Relaxed structures: B2NP

In B2NP, every B atom was replaced by Al or Ga. Each began in the structure of B2NP, and the atoms and the lattice relaxed within its symmetry.

Ga2NP (Amm2), unstable to distortion according to a learned potential, relaxed in PBE+D3(BJ) (VASP):
{"group": "Amm2", "cell": {"a": 3.663, "b": 5.84, "c": 6.106}, "sites": [["Ga", "2a", 0, 0, 0.6324], ["Ga", "2b", 0.5, 0, 0.0434], ["N", "2b", 0.5, 0, 0.7414], ["P", "2a", 0, 0, 0.2495]]}
